Computed properties of Ti6AlN7 (C2/m)

This crystal was built from Sc6AlN7 (C2/m; itself made from ScN by substitution) by replacing Sc by Ga, then replacing Ga by Ti.

PBE: plane-wave DFT, gave the structure
SevenNet-0: machine-learned potential, relaxed for itself

Computing times, on virtual CPUs of a shared Intel Xeon (Granite Rapids) server
Method | k-points | One run
PBE | 8×8×5 | 1.7 min on 1 CPU
r2SCAN+SOC | 8×8×5 | 9.4 min on 2 CPUs
HSEsol | 5×5×3 | 1.7 min on 6 CPUs
SevenNet-0 | n/a | under 1 s on 1 CPU
One run is the wall time to compute the 14-atom cell from scratch, at fixed geometry with those k-points, plus any analysis of its bands, orbitals and charges, which differs between methods.

The density of states is a broadened average over interpolated bands, and can be 20% or more from the value at the Fermi level itself.

Monoclinic, C2/m (No. 12), with a = 9.470 Å, b = 4.213 Å, c = 6.699 Å, β = 98.1°
N 4i (0.205, 0, 0.136), 4i (0.355, 0, 0.570), 4i (0.069, 0, 0.725), 2b (0, 1/2, 0)
Al 2a (0, 0, 0)
Ti 4i (0.428, 0, 0.291), 4i (0.141, 0, 0.427), 4i (0.714, 0, 0.148)

Property | PBE | SevenNet-0
Formation energy (eV/atom) | −1.601 | −1.672
Volume per atom (Å³) | 9.45 | 9.53
Bulk modulus (GPa) | 271 | 294
Density of states within 0.4 eV of E_F (states/eV per atom) | 0.36 | n/a
Shear modulus (GPa) | 184 | 145
Debye temperature from elasticity (K) | 930 | 833
Highest phonon at Γ (cm⁻¹) | 587 | 545

It has no band gap in PBE, and the states at the Fermi level are mainly Ti d. The tight-binding model GFN1-xTB disagrees on the volume per atom, giving 8.61 Å³.

At 0 K, PBE finds no imaginary vibration at the zone centre.